Relaxed structures: ScGaAl

In ScGaAl, one Sc atom in 12 was replaced by Hf, Ta or W. All runs used one cell of 36 atoms, in which the atoms and the lattice relaxed.

ScGaAl (P-6m2), relaxed in SOGGA (VASP):
{"group": "P-6m2", "cell": {"a": 4.345, "c": 3.172}, "sites": [["Al", "1d", "1/3", "2/3", 0.5], ["Ga", "1b", 0, 0, 0.5], ["Sc", "1e", "2/3", "1/3", 0]]}

ScGaAl (P-6m2), relaxed in r2SCAN+SOC (our DFT code):
{"group": "P-6m2", "cell": {"a": 4.353, "c": 3.238}, "sites": [["Al", "1f", "2/3", "1/3", 0.5], ["Ga", "1b", 0, 0, 0.5], ["Sc", "1c", "1/3", "2/3", 0]]}

Hf substituting for Sc in ScGaAl (P-6m2), 1 in 12, relaxed in r2SCAN (our DFT code):
{"group": "P-6m2", "cell": {"a": 8.7, "c": 9.692}, "sites": [["Al", "1d", "1/3", "2/3", 0.5], ["Al", "2h", "1/3", "2/3", 0.1651], ["Al", "3k", 0.3335, 0.1667, 0.5], ["Al", "6n", 0.3326, 0.1663, 0.1675], ["Ga", "1f", "2/3", "1/3", 0.5], ["Ga", "2i", "2/3", "1/3", 0.1633], ["Ga", "3k", 0.1666, 0.3332, 0.5], ["Ga", "6n", 0.1666, 0.3333, 0.168], ["Hf", "1a", 0, 0, 0], ["Sc", "2g", 0, 0, 0.3346], ["Sc", "3j", 0.0007, 0.5003, 0], ["Sc", "6n", 0.5001, 0.0001, 0.3326]]}

Hf substituting for Sc in ScGaAl (P-6m2), 1 in 12, relaxed in PBEsol (our DFT code):
{"group": "P-6m2", "cell": {"a": 8.695, "c": 9.527}, "sites": [["Al", "1d", "1/3", "2/3", 0.5], ["Al", "2h", "1/3", "2/3", 0.1654], ["Al", "3k", 0.3334, 0.1667, 0.5], ["Al", "6n", 0.3328, 0.1664, 0.1676], ["Ga", "1f", "2/3", "1/3", 0.5], ["Ga", "2i", "2/3", "1/3", 0.1637], ["Ga", "3k", 0.1666, 0.3333, 0.5], ["Ga", "6n", 0.1667, 0.3334, 0.1674], ["Hf", "1a", 0, 0, 0], ["Sc", "2g", 0, 0, 0.3341], ["Sc", "3j", 0.0005, 0.5002, 0], ["Sc", "6n", 0.5001, 0.0001, 0.3327]]}

Hf substituting for Sc in ScGaAl (P-6m2), 1 in 12, relaxed in SOGGA (VASP):
{"group": "P-6m2", "cell": {"a": 8.691, "c": 9.481}, "sites": [["Al", "1d", "1/3", "2/3", 0.5], ["Al", "2h", "1/3", "2/3", 0.1654], ["Al", "3k", 0.3334, 0.1667, 0.5], ["Al", "6n", 0.3329, 0.1665, 0.1676], ["Ga", "1f", "2/3", "1/3", 0.5], ["Ga", "2i", "2/3", "1/3", 0.164], ["Ga", "3k", 0.1666, 0.3333, 0.5], ["Ga", "6n", 0.1666, 0.3333, 0.167], ["Hf", "1a", 0, 0, 0], ["Sc", "2g", 0, 0, 0.3339], ["Sc", "3j", 0.0003, 0.5002, 0], ["Sc", "6n", 0.5001, 0.0001, 0.3327]]}

Hf substituting for Sc in ScGaAl (P-6m2), 1 in 12, relaxed in r2SCAN+SOC (our DFT code):
{"group": "P-6m2", "cell": {"a": 8.699, "c": 9.691}, "sites": [["Al", "1d", "1/3", "2/3", 0.5], ["Al", "2h", "1/3", "2/3", 0.165], ["Al", "3k", 0.3335, 0.1668, 0.5], ["Al", "6n", 0.3325, 0.1662, 0.1675], ["Ga", "1f", "2/3", "1/3", 0.5], ["Ga", "2i", "2/3", "1/3", 0.1627], ["Ga", "3k", 0.1666, 0.3332, 0.5], ["Ga", "6n", 0.1666, 0.3333, 0.1679], ["Hf", "1a", 0, 0, 0], ["Sc", "2g", 0, 0, 0.3346], ["Sc", "3j", 0.0007, 0.5004, 0], ["Sc", "6n", 0.5001, 0.0002, 0.3325]]}

Hf substituting for Sc in ScGaAl (P-6m2), 1 in 12, relaxed in HSE06 (our DFT code):
{"group": "P-6m2", "cell": {"a": 8.744, "c": 9.654}, "sites": [["Al", "1d", "1/3", "2/3", 0.5], ["Al", "2h", "1/3", "2/3", 0.1653], ["Al", "3k", 0.3335, 0.1667, 0.5], ["Al", "6n", 0.3326, 0.1663, 0.168], ["Ga", "1f", "2/3", "1/3", 0.5], ["Ga", "2i", "2/3", "1/3", 0.1629], ["Ga", "3k", 0.1666, 0.3332, 0.5], ["Ga", "6n", 0.1667, 0.3333, 0.1679], ["Hf", "1a", 0, 0, 0], ["Sc", "2g", 0, 0, 0.3349], ["Sc", "3j", 0.0007, 0.5003, 0], ["Sc", "6n", 0.5, 0.0001, 0.3327]]}

Ta substituting for Sc in ScGaAl (P-6m2), 1 in 12, relaxed in r2SCAN (our DFT code):
{"group": "P-6m2", "cell": {"a": 8.676, "c": 9.664}, "sites": [["Al", "1d", "1/3", "2/3", 0.5], ["Al", "2h", "1/3", "2/3", 0.1633], ["Al", "3k", 0.3335, 0.1668, 0.5], ["Al", "6n", 0.3297, 0.1648, 0.1644], ["Ga", "1f", "2/3", "1/3", 0.5], ["Ga", "2i", "2/3", "1/3", 0.1592], ["Ga", "3k", 0.1666, 0.3332, 0.5], ["Ga", "6n", 0.1662, 0.3325, 0.1686], ["Sc", "2g", 0, 0, 0.3346], ["Sc", "3j", 0.0025, 0.5013, 0], ["Sc", "6n", 0.5007, 0.0014, 0.3308], ["Ta", "1a", 0, 0, 0]]}

Ta substituting for Sc in ScGaAl (P-6m2), 1 in 12, relaxed in PBEsol (our DFT code):
{"group": "P-6m2", "cell": {"a": 8.678, "c": 9.488}, "sites": [["Al", "1d", "1/3", "2/3", 0.5], ["Al", "2h", "1/3", "2/3", 0.1639], ["Al", "3k", 0.3333, 0.1666, 0.5], ["Al", "6n", 0.3302, 0.1651, 0.1651], ["Ga", "1f", "2/3", "1/3", 0.5], ["Ga", "2i", "2/3", "1/3", 0.1611], ["Ga", "3k", 0.1665, 0.333, 0.5], ["Ga", "6n", 0.1663, 0.3325, 0.1676], ["Sc", "2g", 0, 0, 0.3341], ["Sc", "3j", 0.0018, 0.5009, 0], ["Sc", "6n", 0.5005, 0.0011, 0.3311], ["Ta", "1a", 0, 0, 0]]}

Ta substituting for Sc in ScGaAl (P-6m2), 1 in 12, relaxed in SOGGA (VASP):
{"group": "P-6m2", "cell": {"a": 8.676, "c": 9.437}, "sites": [["Al", "1d", "1/3", "2/3", 0.5], ["Al", "2h", "1/3", "2/3", 0.1643], ["Al", "3k", 0.3332, 0.1666, 0.5], ["Al", "6n", 0.3304, 0.1652, 0.1653], ["Ga", "1f", "2/3", "1/3", 0.5], ["Ga", "2i", "2/3", "1/3", 0.1615], ["Ga", "3k", 0.1665, 0.333, 0.5], ["Ga", "6n", 0.1662, 0.3325, 0.1671], ["Sc", "2g", 0, 0, 0.3338], ["Sc", "3j", 0.0016, 0.5008, 0], ["Sc", "6n", 0.5005, 0.001, 0.3312], ["Ta", "1a", 0, 0, 0]]}

Ta substituting for Sc in ScGaAl (P-6m2), 1 in 12, relaxed in r2SCAN+SOC (our DFT code):
{"group": "P-6m2", "cell": {"a": 8.678, "c": 9.66}, "sites": [["Al", "1d", "1/3", "2/3", 0.5], ["Al", "2h", "1/3", "2/3", 0.1632], ["Al", "3k", 0.3335, 0.1668, 0.5], ["Al", "6n", 0.3296, 0.1648, 0.1643], ["Ga", "1f", "2/3", "1/3", 0.5], ["Ga", "2i", "2/3", "1/3", 0.1593], ["Ga", "3k", 0.1666, 0.3332, 0.5], ["Ga", "6n", 0.1662, 0.3325, 0.1687], ["Sc", "2g", 0, 0, 0.3347], ["Sc", "3j", 0.0025, 0.5013, 0], ["Sc", "6n", 0.5007, 0.0014, 0.3308], ["Ta", "1a", 0, 0, 0]]}

Ta substituting for Sc in ScGaAl (P-6m2), 1 in 12, relaxed in HSE06 (our DFT code):
{"group": "P-6m2", "cell": {"a": 8.721, "c": 9.618}, "sites": [["Al", "1d", "1/3", "2/3", 0.5], ["Al", "2h", "1/3", "2/3", 0.1632], ["Al", "3k", 0.3335, 0.1668, 0.5], ["Al", "6n", 0.3296, 0.1648, 0.1653], ["Ga", "1f", "2/3", "1/3", 0.5], ["Ga", "2i", "2/3", "1/3", 0.159], ["Ga", "3k", 0.1665, 0.3331, 0.5], ["Ga", "6n", 0.1662, 0.3324, 0.1684], ["Sc", "2g", 0, 0, 0.3353], ["Sc", "3j", 0.0023, 0.5012, 0], ["Sc", "6n", 0.5006, 0.0012, 0.3308], ["Ta", "1a", 0, 0, 0]]}

W substituting for Sc in ScGaAl (P-6m2), 1 in 12, relaxed in r2SCAN (our DFT code):
{"group": "P-6m2", "cell": {"a": 8.665, "c": 9.64}, "sites": [["Al", "1d", "1/3", "2/3", 0.5], ["Al", "2h", "1/3", "2/3", 0.1627], ["Al", "3k", 0.3337, 0.1668, 0.5], ["Al", "6n", 0.3268, 0.1634, 0.1602], ["Ga", "1f", "2/3", "1/3", 0.5], ["Ga", "2i", "2/3", "1/3", 0.158], ["Ga", "3k", 0.1667, 0.3335, 0.5], ["Ga", "6n", 0.1663, 0.3327, 0.1707], ["Sc", "2g", 0, 0, 0.3345], ["Sc", "3j", 0.0048, 0.5024, 0], ["Sc", "6n", 0.5015, 0.0031, 0.3295], ["W", "1a", 0, 0, 0]]}

W substituting for Sc in ScGaAl (P-6m2), 1 in 12, relaxed in PBEsol (our DFT code):
{"group": "P-6m2", "cell": {"a": 8.668, "c": 9.458}, "sites": [["Al", "1d", "1/3", "2/3", 0.5], ["Al", "2h", "1/3", "2/3", 0.1632], ["Al", "3k", 0.3333, 0.1666, 0.5], ["Al", "6n", 0.3276, 0.1638, 0.1618], ["Ga", "1f", "2/3", "1/3", 0.5], ["Ga", "2i", "2/3", "1/3", 0.1598], ["Ga", "3k", 0.1666, 0.3332, 0.5], ["Ga", "6n", 0.1662, 0.3325, 0.1693], ["Sc", "2g", 0, 0, 0.3341], ["Sc", "3j", 0.0036, 0.5018, 0], ["Sc", "6n", 0.5012, 0.0024, 0.3299], ["W", "1a", 0, 0, 0]]}

W substituting for Sc in ScGaAl (P-6m2), 1 in 12, relaxed in SOGGA (VASP):
{"group": "P-6m2", "cell": {"a": 8.668, "c": 9.4}, "sites": [["Al", "1d", "1/3", "2/3", 0.5], ["Al", "2h", "1/3", "2/3", 0.1639], ["Al", "3k", 0.3331, 0.1665, 0.5], ["Al", "6n", 0.328, 0.164, 0.1622], ["Ga", "1f", "2/3", "1/3", 0.5], ["Ga", "2i", "2/3", "1/3", 0.1605], ["Ga", "3k", 0.1666, 0.3331, 0.5], ["Ga", "6n", 0.1661, 0.3323, 0.1681], ["Sc", "2g", 0, 0, 0.3335], ["Sc", "3j", 0.0033, 0.5016, 0], ["Sc", "6n", 0.5011, 0.0022, 0.3301], ["W", "1a", 0, 0, 0]]}

W substituting for Sc in ScGaAl (P-6m2), 1 in 12, relaxed in r2SCAN+SOC (our DFT code):
{"group": "P-6m2", "cell": {"a": 8.669, "c": 9.629}, "sites": [["Al", "1d", "1/3", "2/3", 0.5], ["Al", "2h", "1/3", "2/3", 0.1626], ["Al", "3k", 0.3336, 0.1668, 0.5], ["Al", "6n", 0.3269, 0.1635, 0.1603], ["Ga", "1f", "2/3", "1/3", 0.5], ["Ga", "2i", "2/3", "1/3", 0.1582], ["Ga", "3k", 0.1667, 0.3334, 0.5], ["Ga", "6n", 0.1663, 0.3327, 0.1705], ["Sc", "2g", 0, 0, 0.3343], ["Sc", "3j", 0.0046, 0.5023, 0], ["Sc", "6n", 0.5015, 0.003, 0.3295], ["W", "1a", 0, 0, 0]]}

W substituting for Sc in ScGaAl (P-6m2), 1 in 12, relaxed in HSE06 (our DFT code):
{"group": "P-6m2", "cell": {"a": 8.706, "c": 9.592}, "sites": [["Al", "1d", "1/3", "2/3", 0.5], ["Al", "2h", "1/3", "2/3", 0.1625], ["Al", "3k", 0.3337, 0.1669, 0.5], ["Al", "6n", 0.3267, 0.1633, 0.1619], ["Ga", "1f", "2/3", "1/3", 0.5], ["Ga", "2i", "2/3", "1/3", 0.1573], ["Ga", "3k", 0.1667, 0.3335, 0.5], ["Ga", "6n", 0.1662, 0.3324, 0.1703], ["Sc", "2g", 0, 0, 0.3357], ["Sc", "3j", 0.0046, 0.5023, 0], ["Sc", "6n", 0.5014, 0.0029, 0.3296], ["W", "1a", 0, 0, 0]]}
